Relaxed structures: FePd

Films of FePd with (10-10) faces were cut to different thicknesses. Each has the bulk's composition, and bare surfaces. The in-plane lattice was held at the bulk's, and all atoms relaxed.

The (10-10) surface of FePd (P63/mmc), 4.6 Å film, spin-polarized, relaxed in PBEsol (VASP):
8
Lattice="2.6832 0 0 0 8.5031 0 0 0 16.8729" pbc="T T F"
Pd 0 2.126 6.625
Fe 1.342 0.069 7.467
Fe 1.342 4.183 7.467
Pd 0 6.377 7.829
Pd 1.342 2.126 9.044
Fe 0 4.32 9.406
Fe 0 8.434 9.406
Pd 1.342 6.377 10.248

The (10-10) surface of FePd (P63/mmc), 7.0 Å film, spin-polarized, relaxed in PBEsol (VASP):
12
Lattice="2.6832 0 0 0 8.5031 0 0 0 19.1966" pbc="T T F"
Pd 0 2.126 6.587
Fe 1.342 0.055 7.496
Fe 1.342 4.196 7.496
Pd 0 6.377 7.843
Pd 1.342 2.126 8.967
Fe 0 0 9.598
Fe 0 4.252 9.598
Pd 1.342 6.377 10.23
Pd 0 2.126 11.354
Fe 1.342 4.307 11.701
Fe 1.342 8.448 11.701
Pd 0 6.377 12.609

The (10-10) surface of FePd (P63/mmc), 9.3 Å film, spin-polarized, relaxed in PBEsol (VASP):
16
Lattice="2.6832 0 0 0 8.5031 0 0 0 21.5203" pbc="T T F"
Pd 0 2.126 6.601
Fe 1.342 0.047 7.542
Fe 1.342 4.204 7.542
Pd 0 6.377 7.863
Pd 1.342 2.126 8.96
Fe 0 0.002 9.631
Fe 0 4.25 9.631
Pd 1.342 6.377 10.236
Pd 0 2.126 11.284
Fe 1.342 4.253 11.889
Fe 1.342 8.502 11.889
Pd 0 6.377 12.56
Pd 1.342 2.126 13.657
Fe 0 4.299 13.978
Fe 0 8.456 13.978
Pd 1.342 6.377 14.919
